Relaxed structures: Cd2HgS2Se

In Cd2HgS2Se, one Hg atom in 6 was replaced by Al or Ga. All runs used one cell of 36 atoms, in which the atoms and the lattice relaxed.

Cd2HgS2Se (Cmc21), relaxed in r2SCAN:
{"group": "Cmc2_1", "cell": {"a": 12.691, "b": 7.323, "c": 6.899}, "sites": [["Cd", "8b", 0.1721, 0.1618, 0.0166], ["Hg", "4a", 0, 0.3225, 0.5], ["S", "8b", 0.1696, 0.1634, 0.3862], ["Se", "4a", 0, 0.3284, 0.8887]]}

Al substituting for Hg in Cd2HgS2Se (Cmc21), 1 in 6, relaxed in r2SCAN:
36
Lattice="0 -7.2985 -6.9028 -6.3208 3.6611 -6.9154 6.3208 3.6611 -6.9154" pbc="T T T"
Se 0 -1.24 -18.081
Hg 0 1.287 -17.298
S -1.914 -2.335 -14.51
S 1.914 -2.335 -14.51
Se 0 1.052 -14.52
Hg 0 6.008 -13.872
Al 0 -1.275 -13.795
Cd -4.123 -1.136 -13.699
Cd 4.123 -1.136 -13.699
Cd -2.191 2.457 -13.71
Cd 2.191 2.457 -13.71
Se 0 -1.227 -11.368
S -4.18 -1.173 -11.153
S 4.18 -1.173 -11.153
S -2.169 2.502 -11.157
S 2.169 2.502 -11.157
S -2.159 -4.848 -11.13
S 2.159 -4.848 -11.13
Hg 0 1.383 -10.404
Cd -2.163 -2.453 -10.309
Cd 2.163 -2.453 -10.309
Cd -4.144 1.195 -10.231
Cd 4.144 1.195 -10.231
Cd -2.138 4.874 -10.224
Cd 2.138 4.874 -10.224
S -2.143 -2.457 -7.764
S 2.143 -2.457 -7.764
S -4.146 1.19 -7.686
Se 0 1.22 -7.735
S 4.146 1.19 -7.686
Se 0 -6.033 -7.644
Hg 0 -1.326 -6.861
Cd -2.124 2.46 -6.772
Cd 2.124 2.46 -6.772
Se 0 -1.254 -4.205
Hg 0 1.295 -3.42

Al substituting for Hg in Cd2HgS2Se (Cmc21), 1 in 6, relaxed in PBEsol:
36
Lattice="0 -7.2376 -6.842 -6.2656 3.6281 -6.8519 6.2656 3.6281 -6.8519" pbc="T T T"
Se 0 -1.229 -17.92
Hg 0 1.274 -17.132
S -1.919 -2.328 -14.386
S 1.919 -2.328 -14.386
Se 0 1.063 -14.396
Al 0 -1.268 -13.676
Hg 0 5.954 -13.747
Cd -4.089 -1.131 -13.572
Cd 4.089 -1.131 -13.572
Cd -2.177 2.438 -13.582
Cd 2.177 2.438 -13.582
Se 0 -1.22 -11.245
S -2.147 2.475 -11.053
S 2.147 2.475 -11.053
S -2.137 -4.812 -11.03
S 2.137 -4.812 -11.03
S -4.148 -1.166 -11.047
S 4.148 -1.166 -11.047
Hg 0 1.353 -10.32
Cd -2.151 -2.439 -10.212
Cd 2.151 -2.439 -10.212
Cd -4.108 1.183 -10.138
Cd 4.108 1.183 -10.138
Cd -2.119 4.826 -10.131
Cd 2.119 4.826 -10.131
S -2.121 -2.436 -7.688
S 2.121 -2.436 -7.688
Se 0 1.212 -7.669
Se 0 -5.985 -7.579
S -4.113 1.181 -7.615
S 4.113 1.181 -7.615
Hg 0 -1.31 -6.811
Cd -2.109 2.439 -6.711
Cd 2.109 2.439 -6.711
Se 0 -1.242 -4.173
Hg 0 1.285 -3.393

Ga substituting for Hg in Cd2HgS2Se (Cmc21), 1 in 6, relaxed in r2SCAN:
36
Lattice="0 -7.3046 -6.9037 -6.3249 3.6621 -6.9142 6.3249 3.6621 -6.9142" pbc="T T T"
Se 0 -1.242 -18.075
Hg 0 1.29 -17.3
S -1.942 -2.353 -14.52
S 1.942 -2.353 -14.52
Se 0 1.072 -14.534
Hg 0 6.009 -13.865
Ga 0 -1.271 -13.789
Cd -4.128 -1.147 -13.702
Cd 4.128 -1.147 -13.702
Cd -2.191 2.459 -13.707
Cd 2.191 2.459 -13.707
Se 0 -1.226 -11.337
S -4.181 -1.175 -11.154
S 4.181 -1.175 -11.154
S -2.167 2.499 -11.154
S 2.167 2.499 -11.154
S -2.157 -4.852 -11.133
S 2.157 -4.852 -11.133
Hg 0 1.375 -10.393
Cd -2.169 -2.46 -10.301
Cd 2.169 -2.46 -10.301
Cd -4.147 1.195 -10.233
Cd 4.147 1.195 -10.233
Cd -2.143 4.873 -10.225
Cd 2.143 4.873 -10.225
S -2.145 -2.461 -7.755
S 2.145 -2.461 -7.755
S -4.153 1.189 -7.688
Se 0 1.225 -7.724
S 4.153 1.189 -7.688
Se 0 -6.044 -7.649
Hg 0 -1.325 -6.87
Cd -2.135 2.464 -6.776
Cd 2.135 2.464 -6.776
Se 0 -1.255 -4.21
Hg 0 1.294 -3.424

Ga substituting for Hg in Cd2HgS2Se (Cmc21), 1 in 6, relaxed in PBEsol:
36
Lattice="0 -7.2432 -6.8414 -6.2699 3.6291 -6.8493 6.2699 3.6291 -6.8493" pbc="T T T"
Se 0 -1.233 -17.911
Hg 0 1.276 -17.129
S -1.947 -2.345 -14.392
S 1.947 -2.345 -14.392
Se 0 1.084 -14.405
Ga 0 -1.264 -13.667
Hg 0 5.954 -13.739
Cd -4.094 -1.143 -13.574
Cd 4.094 -1.143 -13.574
Cd -2.174 2.44 -13.578
Cd 2.174 2.44 -13.578
Se 0 -1.219 -11.212
S -2.136 -4.815 -11.031
S 2.136 -4.815 -11.031
S -4.15 -1.169 -11.046
S 4.15 -1.169 -11.046
S -2.144 2.471 -11.047
S 2.144 2.471 -11.047
Hg 0 1.347 -10.305
Cd -2.156 -2.444 -10.202
Cd 2.156 -2.444 -10.202
Cd -4.112 1.182 -10.139
Cd 4.112 1.182 -10.139
Cd -2.126 4.826 -10.129
Cd 2.126 4.826 -10.129
S -2.124 -2.44 -7.676
S 2.124 -2.44 -7.676
Se 0 1.216 -7.655
Se 0 -5.995 -7.583
S -4.121 1.18 -7.615
S 4.121 1.18 -7.615
Hg 0 -1.31 -6.82
Cd -2.121 2.444 -6.715
Cd 2.121 2.444 -6.715
Se 0 -1.242 -4.178
Hg 0 1.285 -3.397
